Relaxed structures: MgSiP2

In MgSiP2, a fraction x of the Mg atoms was replaced by Be. Every composition used one cell of 8 atoms with 2 of these sites, and the atoms and the lattice relaxed.

MgSiP2 (I-42d), relaxed in vdW-DF3-opt1 (Quantum ESPRESSO):
{"group": "I-42d", "cell": {"a": 5.728, "c": 10.194}, "sites": [["Mg", "4a", 0, 0, 0], ["P", "8d", 0.2096, 0.75, 0.625], ["Si", "4b", 0, 0, 0.5]]}

MgSiP2 (I-42d), relaxed in HSE12 (VASP):
{"group": "I-42d", "cell": {"a": 5.702, "c": 10.147}, "sites": [["Mg", "4a", 0, 0, 0], ["P", "8d", 0.2067, 0.75, 0.625], ["Si", "4b", 0, 0, 0.5]]}

MgBeSi2P4 (I-4), relaxed in vdW-DF3-opt1 (Quantum ESPRESSO):
{"group": "I-4", "cell": {"a": 5.362, "c": 10.447}, "sites": [["Be", "2c", 0, 0.5, 0.25], ["Mg", "2a", 0, 0, 0], ["P", "8g", 0.2277, 0.2386, 0.3654], ["Si", "2b", 0, 0, 0.5], ["Si", "2d", 0, 0.5, 0.75]]}

MgBeSi2P4 (I-4), relaxed in LDA (GPAW):
{"group": "I-4", "cell": {"a": 5.31, "c": 10.345}, "sites": [["Be", "2c", 0, 0.5, 0.25], ["Mg", "2a", 0, 0, 0], ["P", "8g", 0.2273, 0.2382, 0.3651], ["Si", "2b", 0, 0, 0.5], ["Si", "2d", 0, 0.5, 0.75]]}

MgBeSi2P4 (I-4), relaxed in HSE12 (VASP):
{"group": "I-4", "cell": {"a": 5.344, "c": 10.379}, "sites": [["Be", "2c", 0, 0.5, 0.25], ["Mg", "2a", 0, 0, 0], ["P", "8g", 0.2284, 0.2351, 0.3656], ["Si", "2b", 0, 0, 0.5], ["Si", "2d", 0, 0.5, 0.75]]}

BeSiP2 (I-42d), relaxed in HSE12 (VASP):
{"group": "I-42d", "cell": {"a": 5.092, "c": 10.155}, "sites": [["Be", "4a", 0, 0, 0], ["P", "8d", 0.2365, 0.75, 0.125], ["Si", "4b", 0, 0, 0.5]]}
